Relaxed structures: MgB2SeS3

Biaxial strain was applied to MgB2SeS3 in the (100) plane. Positive strain is tensile. Indices refer to the conventional cell of the ordered crystal (Cm). On the tetragonal axes of the simpler crystal in which Se and S aren't told apart, (100) is of the type {100}. The atoms and the rest of the lattice relaxed, so that the only stress is the imposed one.

MgB2SeS3 (Cm), relaxed in HSE06 (our DFT code):
{"group": "Cm", "cell": {"a": 9.752, "b": 5.264, "c": 6.859, "beta": 133.39}, "sites": [["B", "4b", 0.0047, 0.2446, 0.5069], ["Mg", "2a", 0.4911, 0.5, 0.9985], ["S", "2a", 0.138, 0, 0.4821], ["S", "2a", 0.1484, 0.5, 0.7834], ["S", "2a", 0.3706, 0.5, 0.5303], ["Se", "2a", 0.3424, 0, 0.1921]]}

MgB2SeS3 (Cm), relaxed in LDA (VASP):
{"group": "Cm", "cell": {"a": 9.428, "b": 5.189, "c": 6.638, "beta": 133.02}, "sites": [["B", "4b", 0.005, 0.2445, 0.5075], ["Mg", "2a", 0.4913, 0.5, 0.9991], ["S", "2a", 0.1448, 0.5, 0.7929], ["S", "2a", 0.1502, 0, 0.495], ["S", "2a", 0.3583, 0.5, 0.517], ["Se", "2a", 0.3455, 0, 0.1809]]}

MgB2SeS3 (Cm), relaxed in optPBE-vdW (VASP):
{"group": "Cm", "cell": {"a": 9.736, "b": 5.305, "c": 6.856, "beta": 133.1}, "sites": [["B", "4b", 0.0051, 0.2442, 0.5076], ["Mg", "2a", 0.491, 0.5, 0.9987], ["S", "2a", 0.1425, 0, 0.4867], ["S", "2a", 0.1463, 0.5, 0.7862], ["S", "2a", 0.3663, 0.5, 0.5259], ["Se", "2a", 0.3437, 0, 0.1871]]}

MgB2SeS3 (Cm), +0.75% biaxial strain in the (100) plane, relaxed in HSE06 (our DFT code):
{"group": "Cm", "cell": {"a": 9.78, "b": 5.304, "c": 6.911, "beta": 133.74}, "sites": [["B", "4b", 0.0047, 0.2443, 0.5068], ["Mg", "2a", 0.4912, 0.5, 0.9984], ["S", "2a", 0.1369, 0, 0.4817], ["S", "2a", 0.149, 0.5, 0.7819], ["S", "2a", 0.3717, 0.5, 0.5307], ["Se", "2a", 0.3418, 0, 0.1936]]}

MgB2SeS3 (Cm), +0.75% biaxial strain in the (100) plane, relaxed in PBEsol (our DFT code):
{"group": "Cm", "cell": {"a": 9.592, "b": 5.264, "c": 6.779, "beta": 133.54}, "sites": [["B", "4b", 0.0048, 0.2443, 0.5071], ["Mg", "2a", 0.4914, 0.5, 0.9989], ["S", "2a", 0.1459, 0.5, 0.7892], ["S", "2a", 0.1466, 0, 0.4926], ["S", "2a", 0.362, 0.5, 0.5196], ["Se", "2a", 0.3445, 0, 0.1854]]}

MgB2SeS3 (Cm), +0.75% biaxial strain in the (100) plane, relaxed in r2SCAN (our DFT code):
{"group": "Cm", "cell": {"a": 9.748, "b": 5.312, "c": 6.898, "beta": 133.67}, "sites": [["B", "4b", 0.0047, 0.2442, 0.507], ["Mg", "2a", 0.4914, 0.5, 0.9986], ["S", "2a", 0.1396, 0, 0.4843], ["S", "2a", 0.1483, 0.5, 0.784], ["S", "2a", 0.3689, 0.5, 0.528], ["Se", "2a", 0.3423, 0, 0.1911]]}

MgB2SeS3 (Cm), +0.75% biaxial strain in the (100) plane, relaxed in LDA (VASP):
{"group": "Cm", "cell": {"a": 9.455, "b": 5.228, "c": 6.688, "beta": 133.43}, "sites": [["B", "4b", 0.005, 0.2442, 0.5075], ["Mg", "2a", 0.4914, 0.5, 0.9991], ["S", "2a", 0.1454, 0.5, 0.7916], ["S", "2a", 0.1493, 0, 0.495], ["S", "2a", 0.3591, 0.5, 0.517], ["Se", "2a", 0.3448, 0, 0.1823]]}

MgB2SeS3 (Cm), +1.5% biaxial strain in the (100) plane, relaxed in HSE06 (our DFT code):
{"group": "Cm", "cell": {"a": 9.809, "b": 5.343, "c": 6.962, "beta": 134.06}, "sites": [["B", "4b", 0.0047, 0.2441, 0.5068], ["Mg", "2a", 0.4913, 0.5, 0.9984], ["S", "2a", 0.1358, 0, 0.4812], ["S", "2a", 0.1495, 0.5, 0.7804], ["S", "2a", 0.3728, 0.5, 0.5312], ["Se", "2a", 0.3413, 0, 0.1952]]}

MgB2SeS3 (Cm), +1.5% biaxial strain in the (100) plane, relaxed in PBEsol (our DFT code):
{"group": "Cm", "cell": {"a": 9.621, "b": 5.303, "c": 6.83, "beta": 133.91}, "sites": [["B", "4b", 0.0048, 0.244, 0.5071], ["Mg", "2a", 0.4915, 0.5, 0.999], ["S", "2a", 0.1456, 0, 0.4923], ["S", "2a", 0.1465, 0.5, 0.7878], ["S", "2a", 0.363, 0.5, 0.52], ["Se", "2a", 0.3439, 0, 0.1868]]}

MgB2SeS3 (Cm), +1.5% biaxial strain in the (100) plane, relaxed in r2SCAN (our DFT code):
{"group": "Cm", "cell": {"a": 9.774, "b": 5.352, "c": 6.949, "beta": 134.01}, "sites": [["B", "4b", 0.0047, 0.2438, 0.507], ["Mg", "2a", 0.4915, 0.5, 0.9986], ["S", "2a", 0.1387, 0, 0.4841], ["S", "2a", 0.1488, 0.5, 0.7827], ["S", "2a", 0.3697, 0.5, 0.5282], ["Se", "2a", 0.3418, 0, 0.1926]]}

MgB2SeS3 (Cm), +1.5% biaxial strain in the (100) plane, relaxed in LDA (VASP):
{"group": "Cm", "cell": {"a": 9.482, "b": 5.267, "c": 6.738, "beta": 133.83}, "sites": [["B", "4b", 0.0049, 0.2439, 0.5074], ["Mg", "2a", 0.4916, 0.5, 0.9991], ["S", "2a", 0.1459, 0.5, 0.7903], ["S", "2a", 0.1485, 0, 0.495], ["S", "2a", 0.3599, 0.5, 0.517], ["Se", "2a", 0.3443, 0, 0.1837]]}

MgB2SeS3 (Cm), +2.25% biaxial strain in the (100) plane, relaxed in HSE06 (our DFT code):
{"group": "Cm", "cell": {"a": 9.835, "b": 5.383, "c": 7.014, "beta": 134.36}, "sites": [["B", "4b", 0.0046, 0.2437, 0.5067], ["Mg", "2a", 0.4914, 0.5, 0.9984], ["S", "2a", 0.1347, 0, 0.4807], ["S", "2a", 0.1499, 0.5, 0.7789], ["S", "2a", 0.3739, 0.5, 0.5317], ["Se", "2a", 0.3409, 0, 0.1967]]}

MgB2SeS3 (Cm), +2.25% biaxial strain in the (100) plane, relaxed in PBEsol (our DFT code):
{"group": "Cm", "cell": {"a": 9.65, "b": 5.342, "c": 6.88, "beta": 134.26}, "sites": [["B", "4b", 0.0047, 0.2438, 0.507], ["Mg", "2a", 0.4916, 0.5, 0.999], ["S", "2a", 0.1446, 0, 0.492], ["S", "2a", 0.1469, 0.5, 0.7864], ["S", "2a", 0.3639, 0.5, 0.5202], ["Se", "2a", 0.3435, 0, 0.1883]]}

MgB2SeS3 (Cm), +2.25% biaxial strain in the (100) plane, relaxed in r2SCAN (our DFT code):
{"group": "Cm", "cell": {"a": 9.799, "b": 5.392, "c": 7.001, "beta": 134.33}, "sites": [["B", "4b", 0.0047, 0.2435, 0.5069], ["Mg", "2a", 0.4916, 0.5, 0.9985], ["S", "2a", 0.1379, 0, 0.4839], ["S", "2a", 0.1492, 0.5, 0.7814], ["S", "2a", 0.3706, 0.5, 0.5284], ["Se", "2a", 0.3414, 0, 0.194]]}

MgB2SeS3 (Cm), +2.25% biaxial strain in the (100) plane, relaxed in LDA (VASP):
{"group": "Cm", "cell": {"a": 9.509, "b": 5.306, "c": 6.787, "beta": 134.19}, "sites": [["B", "4b", 0.0049, 0.2436, 0.5074], ["Mg", "2a", 0.4917, 0.5, 0.9991], ["S", "2a", 0.1464, 0.5, 0.789], ["S", "2a", 0.1477, 0, 0.4949], ["S", "2a", 0.3607, 0.5, 0.5171], ["Se", "2a", 0.3438, 0, 0.1851]]}

MgB2SeS3 (Cm), +2.25% biaxial strain in the (100) plane, relaxed in optPBE-vdW (VASP):
{"group": "Cm", "cell": {"a": 9.807, "b": 5.424, "c": 7.011, "beta": 134.21}, "sites": [["B", "4b", 0.005, 0.2431, 0.5075], ["Mg", "2a", 0.4913, 0.5, 0.9987], ["S", "2a", 0.1405, 0, 0.4872], ["S", "2a", 0.1479, 0.5, 0.7826], ["S", "2a", 0.3682, 0.5, 0.5255], ["Se", "2a", 0.342, 0, 0.1911]]}

MgB2SeS3 (Cm), +2.25% biaxial strain in the (100) plane, other dimensions held, relaxed in HSE06 (our DFT code):
{"group": "Cm", "cell": {"a": 9.857, "b": 5.383, "c": 7.014, "beta": 134.02}, "sites": [["B", "4b", 0.0046, 0.2439, 0.5067], ["Mg", "2a", 0.4913, 0.5, 0.9984], ["S", "2a", 0.1329, 0, 0.4778], ["S", "2a", 0.1497, 0.5, 0.7774], ["S", "2a", 0.3758, 0.5, 0.5347], ["Se", "2a", 0.3411, 0, 0.1982]]}

MgB2SeS3 (Cm), +2.25% biaxial strain in the (100) plane, other dimensions held, relaxed in PBEsol (our DFT code):
{"group": "Cm", "cell": {"a": 9.666, "b": 5.342, "c": 6.88, "beta": 133.78}, "sites": [["B", "4b", 0.0048, 0.2439, 0.507], ["Mg", "2a", 0.4914, 0.5, 0.9989], ["S", "2a", 0.1426, 0, 0.4886], ["S", "2a", 0.1464, 0.5, 0.7844], ["S", "2a", 0.3661, 0.5, 0.524], ["Se", "2a", 0.3439, 0, 0.1902]]}

MgB2SeS3 (Cm), +2.25% biaxial strain in the (100) plane, other dimensions held, relaxed in r2SCAN (our DFT code):
{"group": "Cm", "cell": {"a": 9.826, "b": 5.392, "c": 7.001, "beta": 133.93}, "sites": [["B", "4b", 0.0047, 0.2437, 0.5069], ["Mg", "2a", 0.4914, 0.5, 0.9985], ["S", "2a", 0.1358, 0, 0.4806], ["S", "2a", 0.1489, 0.5, 0.7796], ["S", "2a", 0.3728, 0.5, 0.5319], ["Se", "2a", 0.3417, 0, 0.1956]]}

MgB2SeS3 (Cm), +2.25% biaxial strain in the (100) plane, other dimensions held, relaxed in LDA (VASP):
{"group": "Cm", "cell": {"a": 9.528, "b": 5.306, "c": 6.787, "beta": 133.66}, "sites": [["B", "4b", 0.0049, 0.2438, 0.5073], ["Mg", "2a", 0.4914, 0.5, 0.9991], ["S", "2a", 0.1454, 0, 0.491], ["S", "2a", 0.1458, 0.5, 0.7867], ["S", "2a", 0.3632, 0.5, 0.5214], ["Se", "2a", 0.3443, 0, 0.1871]]}
